Relaxed structures: Ti2CN

Biaxial strain was applied to Ti2CN in the (100) plane. Positive strain is tensile. Indices refer to the conventional cell of the ordered crystal (P4/mmm). On the cubic axes of the simpler crystal in which C and N aren't told apart, (100) is of the type {110}. The atoms and the rest of the lattice relaxed, so that the only stress is the imposed one.

Ti2CN (P4/mmm), +0.5% biaxial strain in the (100) plane, relaxed in PBE (VASP):
{"group": "Pmmm", "cell": {"a": 3.025, "b": 3.048, "c": 4.31}, "sites": [["C", "1c", 0, 0, 0.5], ["N", "1f", 0.5, 0.5, 0], ["Ti", "1a", 0, 0, 0], ["Ti", "1h", 0.5, 0.5, 0.5]]}

Ti2CN (P4/mmm), +1% biaxial strain in the (100) plane, relaxed in PBE (VASP):
{"group": "Pmmm", "cell": {"a": 3.017, "b": 3.063, "c": 4.331}, "sites": [["C", "1c", 0, 0, 0.5], ["N", "1f", 0.5, 0.5, 0], ["Ti", "1a", 0, 0, 0], ["Ti", "1h", 0.5, 0.5, 0.5]]}

Ti2CN (P4/mmm), +1.5% biaxial strain in the (100) plane, relaxed in PBE (VASP):
{"group": "Pmmm", "cell": {"a": 3.009, "b": 3.079, "c": 4.353}, "sites": [["C", "1c", 0, 0, 0.5], ["N", "1f", 0.5, 0.5, 0], ["Ti", "1a", 0, 0, 0], ["Ti", "1h", 0.5, 0.5, 0.5]]}

Ti2CN (P4/mmm), +1.5% biaxial strain in the (100) plane, other dimensions held, relaxed in PBE (VASP):
{"group": "Pmmm", "cell": {"a": 3.033, "b": 3.079, "c": 4.353}, "sites": [["C", "1c", 0, 0, 0.5], ["N", "1f", 0.5, 0.5, 0], ["Ti", "1a", 0, 0, 0], ["Ti", "1h", 0.5, 0.5, 0.5]]}
